Relaxed structures: Sr2PdGa3

In Sr2PdGa3, every Pd atom was replaced by Cu, Zn or Ag. Each began in the structure of Sr2PdGa3, and the atoms and the lattice relaxed within its symmetry.

Sr2PdGa3 (Pmm2), relaxed in PBEsol (our DFT code) (doubtful: it relaxed to a cell whose proportions differ from the given one's by over 8%):
{"group": "Pmm2", "cell": {"a": 4.305, "b": 4.355, "c": 7.694}, "sites": [["Ga", "1c", 0.5, 0, 0.6549], ["Ga", "1d", 0.5, 0.5, 0.1583], ["Ga", "1d", 0.5, 0.5, 0.8225], ["Pd", "1c", 0.5, 0, 0.3241], ["Sr", "1a", 0, 0, 0.9998], ["Sr", "1b", 0, 0.5, 0.4819]]}

Sr2PdGa3 (Pmm2), relaxed in optB88-vdW (VASP) (doubtful: it relaxed to a cell whose proportions differ from the given one's by over 8%):
{"group": "Pmm2", "cell": {"a": 4.334, "b": 4.417, "c": 7.806}, "sites": [["Ga", "1c", 0.5, 0, 0.6552], ["Ga", "1d", 0.5, 0.5, 0.1579], ["Ga", "1d", 0.5, 0.5, 0.8227], ["Pd", "1c", 0.5, 0, 0.3239], ["Sr", "1a", 0, 0, 0.0003], ["Sr", "1b", 0, 0.5, 0.4814]]}

Sr2CuGa3 (Pmm2), relaxed in PBEsol (our DFT code):
{"group": "Pmm2", "cell": {"a": 4.317, "b": 4.333, "c": 7.634}, "sites": [["Cu", "1b", 0, 0.5, 0.6751], ["Ga", "1b", 0, 0.5, 0.3497], ["Ga", "1d", 0.5, 0.5, 0.1761], ["Ga", "1d", 0.5, 0.5, 0.8376], ["Sr", "1a", 0, 0, 0.0054], ["Sr", "1c", 0.5, 0, 0.5147]]}

Sr2ZnGa3 (Pmm2), relaxed in PBEsol (our DFT code) (doubtful: it relaxed to a cell whose proportions differ from the given one's by over 8%):
{"group": "Pmm2", "cell": {"a": 4.323, "b": 4.583, "c": 7.531}, "sites": [["Ga", "1b", 0, 0.5, 0.3435], ["Ga", "1d", 0.5, 0.5, 0.1756], ["Ga", "1d", 0.5, 0.5, 0.8433], ["Sr", "1a", 0, 0, 0.0119], ["Sr", "1c", 0.5, 0, 0.5081], ["Zn", "1b", 0, 0.5, 0.6762]]}

Sr2ZnGa3 (Pmm2), relaxed in optB88-vdW (VASP):
{"group": "Pmm2", "cell": {"a": 4.381, "b": 4.616, "c": 7.641}, "sites": [["Ga", "1b", 0, 0.5, 0.3433], ["Ga", "1d", 0.5, 0.5, 0.1754], ["Ga", "1d", 0.5, 0.5, 0.8438], ["Sr", "1a", 0, 0, 0.0122], ["Sr", "1c", 0.5, 0, 0.5077], ["Zn", "1b", 0, 0.5, 0.6763]]}

Sr2AgGa3 (Pmm2), unstable to distortion according to a learned potential, relaxed in PBEsol (our DFT code):
{"group": "Pmm2", "cell": {"a": 4.276, "b": 4.416, "c": 7.886}, "sites": [["Ag", "1c", 0.5, 0, 0.3265], ["Ga", "1c", 0.5, 0, 0.6606], ["Ga", "1d", 0.5, 0.5, 0.1506], ["Ga", "1d", 0.5, 0.5, 0.824], ["Sr", "1a", 0, 0, 0.9902], ["Sr", "1b", 0, 0.5, 0.4895]]}

Sr2AgGa3 (Pmm2), unstable to distortion according to a learned potential, relaxed in optB88-vdW (CP2K) (doubtful: it relaxed to a cell whose proportions differ from the given one's by over 8%):
{"group": "Pmm2", "cell": {"a": 4.32, "b": 4.514, "c": 8.068}, "sites": [["Ag", "1c", 0.5, 0, 0.3267], ["Ga", "1c", 0.5, 0, 0.6603], ["Ga", "1d", 0.5, 0.5, 0.1508], ["Ga", "1d", 0.5, 0.5, 0.8223], ["Sr", "1a", 0, 0, 0.9916], ["Sr", "1b", 0, 0.5, 0.4896]]}
